Relaxed structures: ZnGeO3

In ZnGeO3, every O atom was replaced by S or Se. Each began in the structure of ZnGeO3, and the atoms and the lattice relaxed within its symmetry.

ZnGeS3 (R-3), relaxed in HSE06 (VASP):
{"group": "R-3", "cell": {"a": 6.104, "c": 19.247}, "sites": [["Ge", "6c", 0, 0, 0.3341], ["S", "18f", 0.0023, 0.3725, 0.926], ["Zn", "6c", 0, 0, 0.0786]]}

ZnGeS3 (R-3), relaxed in r2SCAN (VASP):
{"group": "R-3", "cell": {"a": 6.115, "c": 18.296}, "sites": [["Ge", "6c", 0, 0, 0.3346], ["S", "18f", 0.0039, 0.3709, 0.9216], ["Zn", "6c", 0, 0, 0.0828]]}

ZnGeSe3 (R-3), relaxed in HSE06 (VASP):
{"group": "R-3", "cell": {"a": 6.44, "c": 20.374}, "sites": [["Ge", "6c", 0, 0, 0.3338], ["Se", "18f", 0.0019, 0.6296, 0.9245], ["Zn", "6c", 0, 0, 0.0749]]}

ZnGeSe3 (R-3), relaxed in r2SCAN (VASP):
{"group": "R-3", "cell": {"a": 6.456, "c": 19.424}, "sites": [["Ge", "6c", 0, 0, 0.3341], ["Se", "18f", 0.0033, 0.6331, 0.9202], ["Zn", "6c", 0, 0, 0.0781]]}
